HfMn2O6 (P-31m)

This crystal was modelled from TiMn2O6 (P-31m) by replacing Ti by Hf.

How was it computed?
Our DFT code relaxed the cell in r2SCAN, with our DFT code's soft PAW datasets, plane waves to 500 eV, Gaussian smearing of 0.1 eV. A copy was also relaxed with the hybrid HSE06 (our DFT code) and PBEsol (our DFT code).

Computing times, on virtual CPUs of a shared Intel Xeon server
Method | k-points | One run
r2SCAN (our DFT code) | 8×8×8 | 2.4 min on 2 CPUs
PBEsol (our DFT code) | 8×8×8 | 2.2 min on 1 CPU
r2SCAN+rVV10 (our DFT code) | 8×8×8 | 1.7 min on 1 CPU
mTASK (VASP) | 8×8×8 | not given
DD-RSH-CAM (our DFT code) | 5×5×5 | 4.3 min on 2 CPUs
HSE06 (our DFT code) | 8×8×8 | 1.9 min on 12 CPUs
PBEsol+DMFT (w2dynamics) | 10×10×10 | not given
One run is the wall time to compute the 9-atom cell from scratch, at fixed geometry with those k-points, plus any analysis of its bands, orbitals and charges, which differs between methods. One run of DD-RSH-CAM (our DFT code) leaves out the run for its permittivity. DMFT's k-points and times are for primitive cells, which can have fewer atoms, and one run covers its bands and all the iterations of its loop.

The formation energy's elemental references include antiferromagnetic fcc Mn. Bulk HfMn2O6 was computed with parallel spins. At its relaxed geometry under PBEsol, the lower of two antiparallel starts ends about 35 meV per magnetic atom lower, so the moment, gap and stability given are not the ground state's.

What does the calculation predict?
Band gap (eV): r2SCAN gives 2.17, HSE06 gives 3.55, PBEsol gives 1.10
Formation energy (eV/atom): r2SCAN gives −2.613, HSE06 gives −2.307, PBEsol gives −2.340
Spin moment per atom (μB): r2SCAN gives 0.67, HSE06 gives 0.67, PBEsol gives 0.67
Volume per atom (Å³): r2SCAN gives 10.23, HSE06 gives 10.19, PBEsol gives 10.15
Harmonic-mean hole mass (m_e): r2SCAN gives 1.57, HSE06 gives 1.63, PBEsol gives 1.47
Highest TO phonon at Γ (cm⁻¹): r2SCAN gives 776, PBEsol gives 761

In r2SCAN the valence edge is mainly O p and Mn d; the conduction edge is mainly Mn d. Dynamical mean-field theory (PBEsol+DMFT in w2dynamics; U = 6.8 eV and J = 0.76 eV on Mn d; a static U of 8 eV on O p) describes the paramagnet at 600 K. Such results depend on U and J, and a gap is typically 0.6 eV off. The paramagnet is an insulator, whose states are 58% Mn d just below the gap and 88% just above. It has a gap of about 2.2 eV and unscreened d moments of up to 2.9 μB.

What is known of its stability?
At 0 K, r2SCAN finds no imaginary vibration at the zone centre.

Where are the atoms?
data_HfMn2O6
_symmetry_space_group_name_H-M 'P-31m'
_symmetry_Int_Tables_number 162
_cell_length_a 4.845
_cell_length_b 4.845
_cell_length_c 4.529
_cell_angle_alpha 90
_cell_angle_beta 90
_cell_angle_gamma 120
loop_
_atom_site_label
_atom_site_fract_x
_atom_site_fract_y
_atom_site_fract_z
O1 0 0.3505 0.2282
Hf1 0 0 0.5
Mn1 0.3333 0.6667 0